Relaxed structures: V4W5

Films of V4W5 with (010) faces were cut to different thicknesses. Each has the bulk's composition, and bare surfaces. Indices refer to the conventional cell of the ordered crystal (C2/m). On the cubic axes of the simpler crystal in which V and W aren't told apart, (010) is of the type {110}. The in-plane lattice was held at the bulk's, and all atoms relaxed.

The (010) surface of V4W5 (C2/m), 4.3 Å film, relaxed in r2SCAN:
18
Lattice="8.0288 0.0017 0 -2.6421 7.5808 0 0 0 15.1571" pbc="T T F"
V 6.547 0.418 6.599
V 3.573 1.274 6.604
W 0.587 2.1 6.564
W 5.657 2.936 6.582
W 2.693 3.791 6.568
W -0.27 4.646 6.582
W 4.8 5.483 6.564
V 1.813 6.308 6.604
V -1.16 7.165 6.599
W 0 0 8.589
W 5.065 0.857 8.575
W 2.107 1.692 8.593
V 7.149 2.519 8.553
V 4.176 3.375 8.558
V 1.211 4.207 8.558
V -1.762 5.064 8.553
W 3.28 5.891 8.593
W 0.321 6.726 8.575

The (010) surface of V4W5 (C2/m), 4.3 Å film, relaxed in PBEsol:
18
Lattice="7.9796 0 0 -2.6275 7.5324 0 0 0 15.1571" pbc="T T F"
V 6.503 0.412 6.61
V 3.548 1.259 6.614
W 0.58 2.081 6.565
W 5.62 2.915 6.581
W 2.676 3.766 6.569
W -0.268 4.618 6.581
W 4.772 5.451 6.565
V 1.804 6.273 6.614
V -1.151 7.12 6.61
V -0.872 2.507 8.543
V 4.153 3.354 8.547
V 1.199 4.178 8.547
V 6.224 5.025 8.543
W 0 0 8.588
W 5.035 0.852 8.576
W 2.096 1.685 8.592
W 3.256 5.847 8.592
W 0.317 6.681 8.576

The (010) surface of V4W5 (C2/m), 6.5 Å film, relaxed in r2SCAN:
27
Lattice="8.0288 0.0017 0 -2.6421 7.5808 0 0 0 17.3143" pbc="T T F"
V 3.6 1.303 6.54
W 0.601 2.118 6.515
W 5.665 2.944 6.525
W 2.693 3.791 6.504
W -0.278 4.639 6.525
W 4.786 5.464 6.515
V 1.786 6.28 6.54
V 6.554 0.433 6.563
V -1.167 7.149 6.563
W 0 0 8.657
W 5.069 0.864 8.657
W 2.109 1.712 8.657
V -0.873 2.547 8.657
V 4.194 3.379 8.657
V 1.192 4.203 8.657
V 6.26 5.035 8.657
W 3.277 5.871 8.657
W 0.318 6.718 8.657
V 6.554 0.433 10.752
V 3.6 1.303 10.774
W 0.601 2.118 10.8
W 5.665 2.944 10.789
W 2.693 3.791 10.811
W -0.278 4.639 10.789
W 4.786 5.464 10.8
V 1.786 6.28 10.774
V -1.167 7.149 10.752

The (010) surface of V4W5 (C2/m), 6.5 Å film, relaxed in PBEsol:
27
Lattice="7.9796 0 0 -2.6275 7.5324 0 0 0 17.3143" pbc="T T F"
W 0.591 2.1 6.525
W 5.629 2.923 6.535
W 2.676 3.766 6.513
W -0.277 4.61 6.535
W 4.761 5.432 6.525
V 6.511 0.425 6.58
V 3.574 1.29 6.559
V 1.778 6.242 6.559
V -1.159 7.107 6.58
W 0 0 8.657
W 5.038 0.859 8.657
W 2.099 1.702 8.657
V -0.868 2.534 8.657
V 4.169 3.358 8.657
V 1.183 4.174 8.657
V 6.22 4.998 8.657
W 3.253 5.83 8.657
W 0.314 6.673 8.657
V 6.511 0.425 10.734
V -1.159 7.107 10.734
V 3.574 1.29 10.755
W 0.591 2.1 10.789
W 5.629 2.923 10.779
W 2.676 3.766 10.801
W -0.277 4.61 10.779
W 4.761 5.432 10.789
V 1.778 6.242 10.755

The (010) surface of V4W5 (C2/m), 8.6 Å film, relaxed in r2SCAN:
36
Lattice="8.0288 0.0017 0 -2.6421 7.5808 0 0 0 19.4714" pbc="T T F"
W 0.602 2.12 6.523
W 5.667 2.947 6.55
W 2.693 3.791 6.524
W -0.28 4.636 6.55
W 4.785 5.463 6.523
V 6.556 0.432 6.567
V 3.598 1.307 6.553
V 1.789 6.275 6.553
V -1.169 7.15 6.567
W 0 0 8.639
W 5.061 0.856 8.641
W 2.103 1.701 8.639
V 7.142 2.538 8.64
V 4.188 3.372 8.649
V 1.199 4.21 8.649
V -1.756 5.044 8.64
W 3.283 5.882 8.639
W 0.326 6.726 8.641
V 6.534 0.421 10.822
V 3.58 1.254 10.831
W 0.59 2.09 10.832
W 5.661 2.936 10.83
W 2.693 3.791 10.833
W -0.275 4.646 10.83
W 4.797 5.492 10.832
V 1.807 6.328 10.831
V -1.148 7.162 10.822
W 0 0 12.947
W 5.055 0.846 12.922
W 2.092 1.672 12.948
V 7.124 2.485 12.918
V 4.166 3.361 12.904
V 1.221 4.222 12.904
V -1.738 5.097 12.918
W 3.295 5.911 12.948
W 0.332 6.736 12.922

The (010) surface of V4W5 (C2/m), 8.6 Å film, relaxed in PBEsol:
36
Lattice="7.9796 0 0 -2.6275 7.5324 0 0 0 19.4714" pbc="T T F"
W 0.589 2.099 6.538
W 2.676 3.766 6.54
W 4.763 5.434 6.538
V 6.509 0.424 6.585
V 3.569 1.291 6.572
W 5.628 2.924 6.566
W -0.275 4.608 6.566
V 1.783 6.241 6.572
V -1.157 7.109 6.585
W 0 0 8.647
W 5.03 0.851 8.649
W 2.092 1.691 8.646
V 7.097 2.521 8.645
V -1.745 5.012 8.645
W 3.26 5.842 8.646
W 0.322 6.682 8.649
V 4.163 3.351 8.652
V 1.19 4.182 8.652
V 6.493 0.415 10.819
V 3.558 1.245 10.827
W 0.584 2.076 10.825
W 5.626 2.916 10.822
W 2.676 3.766 10.825
W -0.273 4.617 10.822
W 4.768 5.457 10.825
V 1.794 6.287 10.827
V -1.141 7.117 10.819
W 0 0 12.932
W 5.028 0.842 12.906
W 2.087 1.668 12.934
V 7.087 2.475 12.899
V 4.146 3.343 12.886
V 1.206 4.19 12.886
V -1.735 5.057 12.899
W 3.265 5.865 12.934
W 0.324 6.69 12.906
